Relaxed structures: Zr2Ni

Biaxial strain was applied to Zr2Ni in the (001) plane. Positive strain is tensile. The atoms and the rest of the lattice relaxed, so that the only stress is the imposed one.

Zr2Ni (I4/mcm), relaxed in BLYP (SIESTA):
{"group": "I4/mcm", "cell": {"a": 6.566, "c": 5.324}, "sites": [["Ni", "4a", 0, 0, 0.25], ["Zr", "8h", 0.1631, 0.3369, 0.5]]}

Zr2Ni (I4/mcm), -1.6% biaxial strain in the (001) plane, relaxed in PBE (VASP):
{"group": "I4/mcm", "cell": {"a": 6.398, "c": 5.339}, "sites": [["Ni", "4a", 0, 0, 0.25], ["Zr", "8h", 0.164, 0.336, 0]]}

Zr2Ni (I4/mcm), -1.6% biaxial strain in the (001) plane, relaxed in BLYP (SIESTA):
{"group": "I4/mcm", "cell": {"a": 6.462, "c": 5.433}, "sites": [["Ni", "4a", 0, 0, 0.25], ["Zr", "8h", 0.164, 0.336, 0]]}

Zr2Ni (I4/mcm), -0.8% biaxial strain in the (001) plane, relaxed in PBE (VASP):
{"group": "I4/mcm", "cell": {"a": 6.45, "c": 5.287}, "sites": [["Ni", "4a", 0, 0, 0.25], ["Zr", "8h", 0.1636, 0.3364, 0]]}

Zr2Ni (I4/mcm), -0.8% biaxial strain in the (001) plane, relaxed in BLYP (SIESTA):
{"group": "I4/mcm", "cell": {"a": 6.515, "c": 5.372}, "sites": [["Ni", "4a", 0, 0, 0.25], ["Zr", "8h", 0.1635, 0.3365, 0]]}

Zr2Ni (I4/mcm), +0.8% biaxial strain in the (001) plane, relaxed in PBE (VASP):
{"group": "I4/mcm", "cell": {"a": 6.554, "c": 5.193}, "sites": [["Ni", "4a", 0, 0, 0.25], ["Zr", "8h", 0.1629, 0.3371, 0.5]]}

Zr2Ni (I4/mcm), +0.8% biaxial strain in the (001) plane, relaxed in BLYP (SIESTA):
{"group": "I4/mcm", "cell": {"a": 6.62, "c": 5.267}, "sites": [["Ni", "4a", 0, 0, 0.25], ["Zr", "8h", 0.1626, 0.3374, 0.5]]}

Zr2Ni (I4/mcm), +1.6% biaxial strain in the (001) plane, relaxed in PBE (VASP):
{"group": "I4/mcm", "cell": {"a": 6.606, "c": 5.149}, "sites": [["Ni", "4a", 0, 0, 0.25], ["Zr", "8h", 0.1624, 0.3376, 0.5]]}

Zr2Ni (I4/mcm), +1.6% biaxial strain in the (001) plane, relaxed in BLYP (SIESTA):
{"group": "I4/mcm", "cell": {"a": 6.672, "c": 5.219}, "sites": [["Ni", "4a", 0, 0, 0.25], ["Zr", "8h", 0.1622, 0.3378, 0.5]]}

Zr2Ni (I4/mcm), +1.6% biaxial strain in the (001) plane, other dimensions held, relaxed in PBE (VASP):
{"group": "I4/mcm", "cell": {"a": 6.606, "c": 5.238}, "sites": [["Ni", "4a", 0, 0, 0.25], ["Zr", "8h", 0.1633, 0.3367, 0.5]]}

Zr2Ni (I4/mcm), +1.6% biaxial strain in the (001) plane, other dimensions held, relaxed in BLYP (SIESTA):
{"group": "I4/mcm", "cell": {"a": 6.672, "c": 5.32}, "sites": [["Ni", "4a", 0, 0, 0.25], ["Zr", "8h", 0.1632, 0.3368, 0.5]]}
